Relaxed structures: P3N5

Biaxial strain was applied to P3N5 in the (001) plane. Positive strain is tensile. The atoms and the rest of the lattice relaxed, so that the only stress is the imposed one.

P3N5 (Imm2), relaxed in PBEsol+D3(BJ) (Quantum ESPRESSO):
{"group": "Imm2", "cell": {"a": 2.612, "b": 12.785, "c": 4.34}, "sites": [["N", "2b", 0, 0.5, 0.0231], ["N", "4d", 0, 0.1041, 0.0871], ["N", "4d", 0, 0.2212, 0.7136], ["P", "2a", 0, 0, 0.3169], ["P", "4d", 0, 0.3193, 0.447]]}

P3N5 (Imm2), -2.4% biaxial strain in the (001) plane, relaxed in PBEsol (VASP):
{"group": "Imm2", "cell": {"a": 2.555, "b": 12.604, "c": 4.444}, "sites": [["N", "2b", 0, 0.5, 0.0204], ["N", "4d", 0, 0.1037, 0.0846], ["N", "4d", 0, 0.2216, 0.7174], ["P", "2a", 0, 0, 0.3145], ["P", "4d", 0, 0.3187, 0.4482]]}

P3N5 (Imm2), -2.4% biaxial strain in the (001) plane, relaxed in PBEsol+D3(BJ) (SIESTA):
{"group": "Imm2", "cell": {"a": 2.561, "b": 12.483, "c": 4.357}, "sites": [["N", "2a", 0, 0, 0.0433], ["N", "4d", 0, 0.2831, 0.6999], ["N", "4d", 0, 0.3957, 0.0919], ["P", "2b", 0, 0.5, 0.329], ["P", "4d", 0, 0.1797, 0.4397]]}

P3N5 (Imm2), -1.2% biaxial strain in the (001) plane, relaxed in PBEsol (VASP):
{"group": "Imm2", "cell": {"a": 2.587, "b": 12.759, "c": 4.427}, "sites": [["N", "2b", 0, 0.5, 0.0145], ["N", "4d", 0, 0.1038, 0.0835], ["N", "4d", 0, 0.2227, 0.721], ["P", "2a", 0, 0, 0.3109], ["P", "4d", 0, 0.3184, 0.4505]]}

P3N5 (Imm2), -1.2% biaxial strain in the (001) plane, relaxed in PBEsol+D3(BJ) (SIESTA):
{"group": "Imm2", "cell": {"a": 2.593, "b": 12.637, "c": 4.339}, "sites": [["N", "2b", 0, 0.5, 0.9619], ["N", "4d", 0, 0.1043, 0.9091], ["N", "4d", 0, 0.218, 0.2969], ["P", "2a", 0, 0, 0.674], ["P", "4d", 0, 0.3201, 0.5583]]}

P3N5 (Imm2), +1.2% biaxial strain in the (001) plane, relaxed in PBEsol (VASP):
{"group": "Imm2", "cell": {"a": 2.65, "b": 13.069, "c": 4.393}, "sites": [["N", "2b", 0, 0.5, 0.0018], ["N", "4d", 0, 0.1041, 0.0814], ["N", "4d", 0, 0.225, 0.7285], ["P", "2a", 0, 0, 0.3034], ["P", "4d", 0, 0.318, 0.4552]]}

P3N5 (Imm2), +1.2% biaxial strain in the (001) plane, relaxed in PBEsol+D3(BJ) (SIESTA):
{"group": "Imm2", "cell": {"a": 2.656, "b": 12.944, "c": 4.305}, "sites": [["N", "2b", 0, 0.5, 0.9731], ["N", "4d", 0, 0.1044, 0.9111], ["N", "4d", 0, 0.2202, 0.2902], ["P", "2a", 0, 0, 0.6806], ["P", "4d", 0, 0.3198, 0.5542]]}

P3N5 (Imm2), +2.4% biaxial strain in the (001) plane, relaxed in PBEsol (VASP):
{"group": "Imm2", "cell": {"a": 2.681, "b": 13.224, "c": 4.376}, "sites": [["N", "2a", 0, 0, 0.0048], ["N", "4d", 0, 0.274, 0.2678], ["N", "4d", 0, 0.3957, 0.9194], ["P", "2b", 0, 0.5, 0.7006], ["P", "4d", 0, 0.1823, 0.5424]]}

P3N5 (Imm2), +2.4% biaxial strain in the (001) plane, relaxed in PBEsol+D3(BJ) (Quantum ESPRESSO):
{"group": "Imm2", "cell": {"a": 2.674, "b": 13.092, "c": 4.304}, "sites": [["N", "2b", 0, 0.5, 0.9893], ["N", "4d", 0, 0.1044, 0.9148], ["N", "4d", 0, 0.2234, 0.2792], ["P", "2a", 0, 0, 0.6904], ["P", "4d", 0, 0.3188, 0.5484]]}

P3N5 (Imm2), +2.4% biaxial strain in the (001) plane, other dimensions held, relaxed in PBEsol (VASP):
{"group": "Imm2", "cell": {"a": 2.681, "b": 13.224, "c": 4.41}, "sites": [["N", "2a", 0, 0, 0.991], ["N", "4d", 0, 0.2732, 0.7355], ["N", "4d", 0, 0.3957, 0.0791], ["P", "2b", 0, 0.5, 0.2968], ["P", "4d", 0, 0.1826, 0.4591]]}

P3N5 (Imm2), +2.4% biaxial strain in the (001) plane, other dimensions held, relaxed in PBEsol+D3(BJ) (SIESTA):
{"group": "Imm2", "cell": {"a": 2.687, "b": 13.097, "c": 4.323}, "sites": [["N", "2a", 0, 0, 0.0169], ["N", "4d", 0, 0.2781, 0.7162], ["N", "4d", 0, 0.3955, 0.0868], ["P", "2b", 0, 0.5, 0.3137], ["P", "4d", 0, 0.1808, 0.4493]]}
